Crystal record: W2HfSnS8 (C2/m)

This crystal was derived from WSnS4 (Imma; itself made from SnS2 by substitution) by replacing 50% of the Sn by Hf in an ordered pattern.

Structure relaxed by PBEsol in a DFT program. Relaxed separately: the machine-learned potential PET-OMAD-S and r2SCAN.

Computing times, on virtual CPUs of a shared Intel Xeon (Granite Rapids) server
Method | k-points | One run
PBEsol | 6×6×6 | 2 min on 2 CPUs
r2SCAN | 6×6×6 | 2.4 min on 2 CPUs
PET-OMAD-S | n/a | under 1 s on 1 CPU
One run is the wall time to compute the 12-atom cell from scratch, at fixed geometry with those k-points, plus any analysis of its bands, orbitals and charges, which differs between methods.

A machine-learned potential finds that this structure, once disturbed, distorts and gains at least 20 meV per atom. The density of states is a broadened average over interpolated bands, and can be 20% or more from the value at the Fermi level itself. The formation energy's elemental references include the S8 molecule.

The crystal is monoclinic (C2/m). Its primitive cell in extended XYZ format, in Å:
12
Lattice="-3.2914 -3.4773 4.8456 3.2914 4.0601 5.2627 -3.2914 3.4773 -4.8456" pbc="T T T"
S -1.646 2.007 0.182
S -3.183 0.229 2.664
S -1.646 5.548 0.297
S -0.108 0.229 2.664
S -1.646 2.053 5.081
S -0.108 3.832 2.599
S -1.646 -1.488 4.966
S -3.183 3.832 2.599
Hf 1.646 2.03 2.631
Sn -1.646 1.739 -2.423
W 0 0.291 5.054
W 0 3.769 0.209

Property | Method and value
Formation energy (eV/atom) | PBEsol gives −0.765, PET-OMAD-S gives −0.748, r2SCAN gives −0.831
Volume per atom (Å³) | PBEsol gives 20.83, PET-OMAD-S gives 20.74, r2SCAN gives 21.73
Bulk modulus (GPa) | PET-OMAD-S gives 38
Density of states within 0.4 eV of E_F (states/eV per atom) | PBEsol gives 0.40, r2SCAN gives 0.39

It has no band gap in PBEsol, and the states at the Fermi level are mainly W d and S p.

At 0 K, PET-OMAD-S finds it unstable, with imaginary vibration at the zone centre (down to 113i cm⁻¹).